Crystal record: LiAlBr4 (Cmmm)

LiAlBr4 was modelled from CuAlBr4 (Cmmm; itself made from CrBr2 by substitution) by replacing Cu by Li.

How was it computed?
We optimised the atoms and lattice with plane-wave PBE+D3(BJ) in VASP, keeping the symmetry.

Computing times, on virtual CPUs of a shared server
Method | k-points | One run
PBE+D3(BJ) (VASP) | 4×4×7 | 50 s on 1 CPU
One run is the wall time to compute the 6-atom cell from scratch, at fixed geometry with those k-points, plus any analysis of its bands, orbitals and charges, which differs between methods.

The formation energy's elemental references include the Br2 molecule.

Where are the atoms?
The crystal is orthorhombic (Cmmm). Its primitive cell in JSON:
{"lattice_angstrom": [[4.6793, -4.1905, 0.0], [4.6793, 4.1905, 0.0], [0.0, 0.0, 3.753]], "species": ["Al", "Li", "Br", "Br", "Br", "Br"], "fractional": [[0.0, 0.0, 0.0], [0.5, 0.5, 0.5], [0.7062, 0.2938, 0.0], [0.2938, 0.7062, 0.0], [0.1849, 0.1849, 0.5], [0.8151, 0.8151, 0.5]]}

Li has 6 Br at 2.55 to 2.95 Å; Al has 6 Br at 2.46 to 2.55 Å.

What does the calculation predict?
Property | PBE+D3(BJ)
Band gap (eV) | 2.39
Formation energy (eV/atom) | −1.407
Volume per atom (Å³) | 24.53
Harmonic-mean electron mass (m_e) | 0.332
Harmonic-mean hole mass (m_e) | 1.09
Long-wavelength refractive index | 1.97
Highest TO phonon at Γ (cm⁻¹) | 356

In PBE+D3(BJ) the gap is direct; the valence edge is mainly Br p; the conduction edge is mainly Al s and Br p.

What is known of its stability?
At 0 K, PBE+D3(BJ) finds it unstable, with imaginary vibration at the zone centre (down to 56i cm⁻¹).